Relaxed structures: Si2CGe

In Si2CGe, every Si atom was replaced by Sn or Pb. Each began in the structure of Si2CGe, and the atoms and the lattice relaxed within its symmetry.

Si2CGe (P3m1), relaxed in PBEsol (GPAW):
{"group": "P3m1", "cell": {"a": 3.44, "c": 23.685}, "sites": [["C", "1a", 0, 0, 0.1202], ["C", "1a", 0, 0, 0.6198], ["C", "1b", "1/3", "2/3", 0.8699], ["C", "1c", "2/3", "1/3", 0.5168], ["Ge", "1b", "1/3", "2/3", 0.3941], ["Ge", "1c", "2/3", "1/3", 0.2479], ["Ge", "1c", "2/3", "1/3", 0.7475], ["Ge", "1c", "2/3", "1/3", 0.9979], ["Si", "1a", 0, 0, 0.201], ["Si", "1a", 0, 0, 0.7002], ["Si", "1b", "1/3", "2/3", 0.4951], ["Si", "1b", "1/3", "2/3", 0.9507], ["Si", "1c", "2/3", "1/3", 0.0986], ["Si", "1c", "2/3", "1/3", 0.3474], ["Si", "1c", "2/3", "1/3", 0.5971], ["Si", "1c", "2/3", "1/3", 0.8479]]}

Sn2CGe (P3m1), relaxed in PBEsol (GPAW):
{"group": "P3m1", "cell": {"a": 3.893, "c": 26.402}, "sites": [["C", "1a", 0, 0, 0.121], ["C", "1a", 0, 0, 0.6199], ["C", "1b", "1/3", "2/3", 0.8702], ["C", "1c", "2/3", "1/3", 0.5137], ["Ge", "1b", "1/3", "2/3", 0.3903], ["Ge", "1c", "2/3", "1/3", 0.2486], ["Ge", "1c", "2/3", "1/3", 0.7479], ["Ge", "1c", "2/3", "1/3", 0.9987], ["Sn", "1a", 0, 0, 0.2045], ["Sn", "1a", 0, 0, 0.7032], ["Sn", "1b", "1/3", "2/3", 0.4907], ["Sn", "1b", "1/3", "2/3", 0.9538], ["Sn", "1c", "2/3", "1/3", 0.0985], ["Sn", "1c", "2/3", "1/3", 0.3466], ["Sn", "1c", "2/3", "1/3", 0.5968], ["Sn", "1c", "2/3", "1/3", 0.8476]]}
